Relaxed structures: RuRhAl2

The amount of Mn in RuRhAl2 was varied, by putting it in place of one Ru atom in cells of 32 and 16 atoms. In each cell the atoms and the lattice relaxed.

Mn substituting for Ru in RuRhAl2 (P4/mmm), 12.5% Mn, spin-polarized, relaxed in PBEsol (VASP):
{"group": "I4/mmm", "cell": {"a": 8.409, "c": 11.891}, "sites": [["Al", "16n", 0, 0.25, 0.3793], ["Al", "16n", 0, 0.2553, 0.1248], ["Mn", "2a", 0, 0, 0], ["Rh", "4d", 0, 0.5, 0.25], ["Rh", "4e", 0, 0, 0.2467], ["Rh", "8f", 0.25, 0.25, 0.25], ["Ru", "2b", 0, 0, 0.5], ["Ru", "4c", 0, 0.5, 0], ["Ru", "8h", 0.2437, 0.2437, 0]]}

Mn substituting for Ru in RuRhAl2 (P4/mmm), 25% Mn, spin-polarized, relaxed in PBEsol (VASP):
{"group": "I4/mmm", "cell": {"a": 5.953, "c": 11.857}, "sites": [["Al", "16m", 0.2443, 0.2443, 0.3764], ["Mn", "2a", 0, 0, 0], ["Rh", "4d", 0, 0.5, 0.25], ["Rh", "4e", 0, 0, 0.2426], ["Ru", "2b", 0, 0, 0.5], ["Ru", "4c", 0, 0.5, 0]]}
